Relaxed structures: ZrTe2

The amount of Y in ZrTe2 was varied, by putting it in place of one Zr atom in cells of 24 and 12 atoms. In each cell the atoms and the lattice relaxed.

Y substituting for Zr in ZrTe2 (P63mc), 12.5% Y, relaxed in r2SCAN+D3(BJ):
{"group": "P3m1", "cell": {"a": 8.05, "c": 13.597}, "sites": [["Te", "1a", 0, 0, 0.6287], ["Te", "1b", "1/3", "2/3", 0.1293], ["Te", "1c", "2/3", "1/3", 0.3701], ["Te", "1c", "2/3", "1/3", 0.8719], ["Te", "3d", 0.16, 0.3201, 0.3675], ["Te", "3d", 0.1667, 0.3333, 0.8713], ["Te", "3d", 0.3331, 0.1666, 0.129], ["Te", "3d", 0.5061, 0.0122, 0.6309], ["Y", "1b", "1/3", "2/3", 0.4989], ["Zr", "1a", 0, 0, 0.0006], ["Zr", "3d", 0.0002, 0.5001, 0.0007], ["Zr", "3d", 0.3334, 0.1667, 0.4999]]}

Y substituting for Zr in ZrTe2 (P63mc), 12.5% Y, relaxed in rVV10:
{"group": "P3m1", "cell": {"a": 8.116, "c": 13.636}, "sites": [["Te", "1a", 0, 0, 0.6308], ["Te", "1b", "1/3", "2/3", 0.1312], ["Te", "1c", "2/3", "1/3", 0.3685], ["Te", "1c", "2/3", "1/3", 0.8697], ["Te", "3d", 0.1602, 0.3205, 0.3657], ["Te", "3d", 0.1666, 0.3332, 0.8691], ["Te", "3d", 0.3332, 0.1666, 0.1308], ["Te", "3d", 0.5058, 0.0115, 0.6328], ["Y", "1b", "1/3", "2/3", 0.4988], ["Zr", "1a", 0, 0, 0.0006], ["Zr", "3d", 0.0003, 0.5001, 0.0006], ["Zr", "3d", 0.3334, 0.1667, 0.5002]]}

Y substituting for Zr in ZrTe2 (P63mc), 25% Y, relaxed in r2SCAN+D3(BJ):
12
Lattice="-2.0119 -3.4846 0 -2.0119 3.4846 0 0 0 -27.4333" pbc="T T T"
Zr -2.012 2.323 -27.38
Te -2.012 0 -25.615
Te -2.012 2.323 -22.338
Zr -2.012 -2.323 -20.592
Te -2.012 0 -18.834
Te -2.012 -2.323 -15.544
Zr -2.012 2.323 -13.791
Te -2.012 0 -12.041
Te -2.012 2.323 -8.769
Y -2.012 -2.323 -6.83
Te -2.012 0 -4.882
Te -2.012 -2.323 -1.684

Y substituting for Zr in ZrTe2 (P63mc), 25% Y, relaxed in rVV10:
12
Lattice="-2.0284 -3.5132 0 -2.0284 3.5132 0 0 0 -27.529" pbc="T T T"
Zr -2.028 2.342 -27.466
Te -2.028 0 -25.668
Te -2.028 2.342 -22.439
Zr -2.028 -2.342 -20.661
Te -2.028 0 -18.869
Te -2.028 -2.342 -15.632
Zr -2.028 2.342 -13.849
Te -2.028 0 -12.065
Te -2.028 2.342 -8.827
Y -2.028 -2.342 -6.86
Te -2.028 0 -4.881
Te -2.028 -2.342 -1.706
